Crystal record: Al6P4SbAs (Pm)

Al6P4SbAs was modelled from In3P2As (Pm; itself made from InP by substitution) by replacing 50% of the As by Sb in an ordered pattern, then replacing In by Al.

Method
Structure relaxed by PBEsol in the program VASP. Also run on that structure: LAK (VASP). Relaxed separately: the machine-learned potential PET-MAD-S 1.6+D3(BJ).

Computing times, on virtual CPUs of a shared server
Method | k-points | One run
PBEsol (VASP) | 4×7×3 | 2.2 min on 1 CPU
LAK (VASP) | 4×7×3 | 5.4 min on 1 CPU
PET-MAD-S 1.6+D3(BJ) | n/a | under 1 s on 1 CPU
One run is the wall time to compute the 12-atom cell from scratch, at fixed geometry with those k-points, plus any analysis of its bands, orbitals and charges, which differs between methods.

The formation energy's elemental references include orthorhombic P.

Properties
Band gap (eV): PBEsol gives 0.53, LAK gives 1.21
Formation energy (eV/atom): PBEsol gives −0.438, PET-MAD-S 1.6+D3(BJ) gives −0.571
Volume per atom (Å³): PBEsol gives 22.15, PET-MAD-S 1.6+D3(BJ) gives 21.92
Bulk modulus (GPa): PET-MAD-S 1.6+D3(BJ) gives 73
Harmonic-mean hole mass (m_e): PBEsol gives 0.31, LAK gives 0.33

In PBEsol the gap is nearly direct; the valence edge is mainly Sb p.

Stability
At 0 K, PET-MAD-S 1.6+D3(BJ) finds no imaginary vibration in a supercell of 48 atoms.

Structure
The crystal is monoclinic, Pm (No. 6), with a = 6.880 Å, b = 3.972 Å, c = 9.728 Å, β = 90.1°. Its sites are P 1a (0.006, 0, 0.251), 1a (0.327, 0, 0.914), 1b (0.166, 1/2, 0.583), 1b (0.839, 1/2, 0.929); Sb 1a (0.667, 0, 0.584); As 1b (0.494, 1/2, 0.239); Al 1a (0.004, 0, 0.006), 1a (0.674, 0, 0.315), 1a (0.311, 0, 0.670), 1b (0.497, 1/2, 0.987), 1b (0.159, 1/2, 0.337), 1b (0.857, 1/2, 0.685).